Trigonal K4CrPtF12 from first principles

This crystal was derived from K4MnPtF12 (R-3m; itself made from Cs2MnF6 by substitution) by replacing Mn by Cr.

How was it computed?
The geometry is from PBE (Quantum ESPRESSO, 45 Ry cutoff) under symmetry constraints. Single-point runs followed with PBE+U (our DFT code; an effective U of 3 eV on Cr d and 3.9 eV on Mn d and 4 eV on Mo d (orthogonalised atomic orbitals)).

Computing times, on virtual CPUs of a shared Intel Xeon (Granite Rapids) server
Method | k-points | One run
PBE (Quantum ESPRESSO) | 6×6×6 | 4.7 min on 16 CPUs
HSE06 (our DFT code) | 3×3×3 | not given
PET-OMat-S | n/a | under 1 s on 1 CPU
One run is the wall time to compute the 18-atom cell from scratch, at fixed geometry with those k-points, plus any analysis of its bands, orbitals and charges, which differs between methods.

The density of states is a broadened average over interpolated bands, and can be 20% or more from the value at the Fermi level itself. The orbitals' densities at the program's own Fermi level add up to more than the PBE density of states. Two such values in three are over 10% too low, and some by half. The spins were started parallel, and another order may lie lower.

Where are the atoms?
The crystal is trigonal (R-3m). Its primitive cell in fractional coordinates:
a, b, c = 5.961, 5.961, 10.362 Å; α, β, γ = 106.72°, 106.72°, 60°
F 0.1513 0.6159 0.3832
F 0.8903 0.8903 0.1087
F 0.6159 0.6159 0.3832
F 0.3282 0.8903 0.1087
F 0.8903 0.3282 0.1087
F 0.6159 0.1513 0.3832
F 0.6718 0.1097 0.8913
F 0.3841 0.3841 0.6168
F 0.1097 0.1097 0.8913
F 0.8487 0.3841 0.6168
F 0.3841 0.8487 0.6168
F 0.1097 0.6718 0.8913
K 0.3741 0.3741 0.1224
K 0.1237 0.1237 0.3711
K 0.8763 0.8763 0.6289
K 0.6259 0.6259 0.8776
Cr 0 0 0
Pt 0.5 0.5 0.5

What does the calculation predict?
Formation energy (eV/atom): PBE gives −2.445
Spin moment per atom (μB): PBE gives 0.11, PBE+U gives 0.11
Volume per atom (Å³): PBE gives 16.71
Density of states within 0.4 eV of E_F (states/eV per atom): PBE gives 0.22, PBE+U gives 0.28

It has no band gap in PBE, and the states at the Fermi level are mainly Cr d and F p.

What is known of its stability?
At 0 K, the machine-learned potential PET-OMat-S finds it unstable, with imaginary vibration at the zone centre (down to 42i cm⁻¹).